Relaxed structures: ErZn5

A uniaxial stress strained ErZn5 along [0001]. Positive strain is tensile. The atoms and the rest of the lattice relaxed, so that the only stress is the imposed one.

ErZn5 (P6/mmm), spin-polarized, relaxed in PBE (VASP):
{"group": "P6/mmm", "cell": {"a": 5.344, "c": 4.235}, "sites": [["Er", "1a", 0, 0, 0], ["Zn", "2c", "1/3", "2/3", 0], ["Zn", "3g", 0, 0.5, 0.5]]}

ErZn5 (P6/mmm), -0.5% uniaxial strain along [0001], spin-polarized, relaxed in PBE (VASP) (doubtful: the cells may be in different spin or electronic states, so their differences needn't come from the stated change):
{"group": "P6/mmm", "cell": {"a": 5.345, "c": 4.214}, "sites": [["Er", "1a", 0, 0, 0], ["Zn", "2c", "1/3", "2/3", 0], ["Zn", "3g", 0, 0.5, 0.5]]}

ErZn5 (P6/mmm), -1% uniaxial strain along [0001], spin-polarized, relaxed in PBE (VASP) (doubtful: the cells may be in different spin or electronic states, so their differences needn't come from the stated change):
{"group": "P6/mmm", "cell": {"a": 5.353, "c": 4.193}, "sites": [["Er", "1a", 0, 0, 0], ["Zn", "2c", "1/3", "2/3", 0], ["Zn", "3g", 0, 0.5, 0.5]]}

ErZn5 (P6/mmm), -1.5% uniaxial strain along [0001], spin-polarized, relaxed in PBE (VASP) (doubtful: the cells may be in different spin or electronic states, so their differences needn't come from the stated change):
{"group": "P6/mmm", "cell": {"a": 5.362, "c": 4.172}, "sites": [["Er", "1a", 0, 0, 0], ["Zn", "2c", "1/3", "2/3", 0], ["Zn", "3g", 0, 0.5, 0.5]]}

ErZn5 (P6/mmm), -1.5% uniaxial strain along [0001], other dimensions held, spin-polarized, relaxed in PBE (VASP) (doubtful: the cells may be in different spin or electronic states, so their differences needn't come from the stated change):
{"group": "P6/mmm", "cell": {"a": 5.344, "c": 4.172}, "sites": [["Er", "1a", 0, 0, 0], ["Zn", "2c", "1/3", "2/3", 0], ["Zn", "3g", 0, 0.5, 0.5]]}
